Relaxed structures: W2SSe3

In W2SSe3, one Se atom in 12 (site 1 of 3) was replaced by Cl or Br. All runs used one cell of 24 atoms, in which the atoms and the lattice relaxed.

Cl substituting for Se (site 1 of 3) in W2SSe3 (P3m1), 1 in 12, relaxed in PBE+D3(BJ) (VASP):
{"group": "P3m1", "cell": {"a": 6.458, "c": 12.599}, "sites": [["Cl", "1a", 0, 0, 0.1163], ["S", "1c", "2/3", "1/3", 0.8798], ["S", "3d", 0.1665, 0.333, 0.88], ["Se", "1a", 0, 0, 0.3832], ["Se", "1c", "2/3", "1/3", 0.6213], ["Se", "3d", 0.0026, 0.5013, 0.3826], ["Se", "3d", 0.1667, 0.3335, 0.6213], ["Se", "3d", 0.5003, 0.0006, 0.1098], ["W", "1a", 0, 0, 0.7579], ["W", "1c", "2/3", "1/3", 0.2465], ["W", "3d", 0.0001, 0.5001, 0.758], ["W", "3d", 0.1665, 0.3331, 0.2467]]}

Br substituting for Se (site 1 of 3) in W2SSe3 (P3m1), 1 in 12, spin-polarized, relaxed in PBE+D3(BJ) (VASP) (doubtful):
{"group": "P3m1", "cell": {"a": 6.475, "c": 12.632}, "sites": [["Br", "1a", 0, 0, 0.1043], ["S", "1c", "2/3", "1/3", 0.8791], ["S", "3d", 0.1668, 0.3335, 0.8788], ["Se", "1a", 0, 0, 0.3834], ["Se", "1c", "2/3", "1/3", 0.6214], ["Se", "3d", 0.0022, 0.5011, 0.3836], ["Se", "3d", 0.1667, 0.3333, 0.6215], ["Se", "3d", 0.5003, 0.0006, 0.1123], ["W", "1a", 0, 0, 0.7575], ["W", "1c", "2/3", "1/3", 0.2481], ["W", "3d", 0.1669, 0.3337, 0.2484], ["W", "3d", 0.5001, 0.0002, 0.7575]]}
